Relaxed structures: Pt3Ni2CuAl6

In Pt3Ni2CuAl6, every Ni atom was replaced by Ti, Rh or Ir. Each began in the structure of Pt3Ni2CuAl6, and the atoms and the lattice relaxed within its symmetry.

Pt3Ni2CuAl6 (Cmmm), relaxed in vdW-DF-C09 (SIESTA):
{"group": "Cmmm", "cell": {"a": 5.796, "b": 17.501, "c": 3.205}, "sites": [["Al", "4f", 0.25, 0.25, 0.5], ["Al", "8q", 0.2434, 0.0859, 0.5], ["Cu", "2b", 0, 0.5, 0], ["Ni", "4i", 0, 0.1684, 0], ["Pt", "2a", 0, 0, 0], ["Pt", "4i", 0, 0.3332, 0]]}

Pt3Ti2CuAl6 (Cmmm), relaxed in PBEsol (Quantum ESPRESSO):
{"group": "Cmmm", "cell": {"a": 5.596, "b": 16.782, "c": 3.697}, "sites": [["Al", "4f", 0.25, 0.25, 0.5], ["Al", "8q", 0.2486, 0.4175, 0.5], ["Cu", "2b", 0, 0.5, 0], ["Pt", "2a", 0, 0, 0], ["Pt", "4i", 0, 0.336, 0], ["Ti", "4i", 0, 0.1691, 0]]}

Pt3Ti2CuAl6 (Cmmm), relaxed in vdW-DF-C09 (SIESTA):
{"group": "Cmmm", "cell": {"a": 5.613, "b": 16.813, "c": 3.74}, "sites": [["Al", "4f", 0.25, 0.25, 0.5], ["Al", "8q", 0.2487, 0.4174, 0.5], ["Cu", "2b", 0, 0.5, 0], ["Pt", "2a", 0, 0, 0], ["Pt", "4i", 0, 0.336, 0], ["Ti", "4i", 0, 0.1692, 0]]}

Pt3Rh2CuAl6 (Cmmm), relaxed in PBEsol (Quantum ESPRESSO):
{"group": "Cmmm", "cell": {"a": 5.723, "b": 17.471, "c": 3.285}, "sites": [["Al", "4f", 0.25, 0.25, 0.5], ["Al", "8q", 0.2494, 0.4167, 0.5], ["Cu", "2b", 0, 0.5, 0], ["Pt", "2a", 0, 0, 0], ["Pt", "4i", 0, 0.3329, 0], ["Rh", "4i", 0, 0.1655, 0]]}

Pt3Rh2CuAl6 (Cmmm), relaxed in vdW-DF-C09 (SIESTA):
{"group": "Cmmm", "cell": {"a": 5.739, "b": 17.513, "c": 3.324}, "sites": [["Al", "4f", 0.25, 0.25, 0.5], ["Al", "8q", 0.2494, 0.4168, 0.5], ["Cu", "2b", 0, 0.5, 0], ["Pt", "2a", 0, 0, 0], ["Pt", "4i", 0, 0.3328, 0], ["Rh", "4i", 0, 0.1654, 0]]}

Pt3Ir2CuAl6 (Cmmm), relaxed in PBEsol (Quantum ESPRESSO):
{"group": "Cmmm", "cell": {"a": 5.697, "b": 17.337, "c": 3.341}, "sites": [["Al", "4f", 0.25, 0.25, 0.5], ["Al", "8q", 0.2484, 0.4172, 0.5], ["Cu", "2b", 0, 0.5, 0], ["Ir", "4i", 0, 0.165, 0], ["Pt", "2a", 0, 0, 0], ["Pt", "4i", 0, 0.3327, 0]]}

Pt3Ir2CuAl6 (Cmmm), relaxed in vdW-DF-C09 (SIESTA):
{"group": "Cmmm", "cell": {"a": 5.72, "b": 17.407, "c": 3.374}, "sites": [["Al", "4f", 0.25, 0.25, 0.5], ["Al", "8q", 0.2485, 0.4172, 0.5], ["Cu", "2b", 0, 0.5, 0], ["Ir", "4i", 0, 0.1649, 0], ["Pt", "2a", 0, 0, 0], ["Pt", "4i", 0, 0.3327, 0]]}

Pt3Ir2CuAl6 (Cmmm), held on the lattice of Pt3Ni2CuAl6, relaxed in r2SCAN (VASP):
{"group": "Cmmm", "cell": {"a": 5.785, "b": 17.473, "c": 3.175}, "sites": [["Al", "4f", 0.25, 0.25, 0.5], ["Al", "8q", 0.2467, 0.4181, 0.5], ["Cu", "2b", 0, 0.5, 0], ["Ir", "4i", 0, 0.1651, 0], ["Pt", "2a", 0, 0, 0], ["Pt", "4i", 0, 0.333, 0]]}

Pt3Ir2CuAl6 (Cmmm), held on the lattice of Pt3Ni2CuAl6, relaxed in PBEsol (Quantum ESPRESSO):
{"group": "Cmmm", "cell": {"a": 5.776, "b": 17.433, "c": 3.17}, "sites": [["Al", "4f", 0.25, 0.25, 0.5], ["Al", "8q", 0.2465, 0.4181, 0.5], ["Cu", "2b", 0, 0.5, 0], ["Ir", "4i", 0, 0.1651, 0], ["Pt", "2a", 0, 0, 0], ["Pt", "4i", 0, 0.3329, 0]]}

Pt3Ir2CuAl6 (Cmmm), held on the lattice of Pt3Ni2CuAl6, relaxed in vdW-DF-C09 (SIESTA):
{"group": "Cmmm", "cell": {"a": 5.796, "b": 17.504, "c": 3.205}, "sites": [["Al", "4f", 0.25, 0.25, 0.5], ["Al", "8q", 0.2467, 0.418, 0.5], ["Cu", "2b", 0, 0.5, 0], ["Ir", "4i", 0, 0.165, 0], ["Pt", "2a", 0, 0, 0], ["Pt", "4i", 0, 0.3328, 0]]}
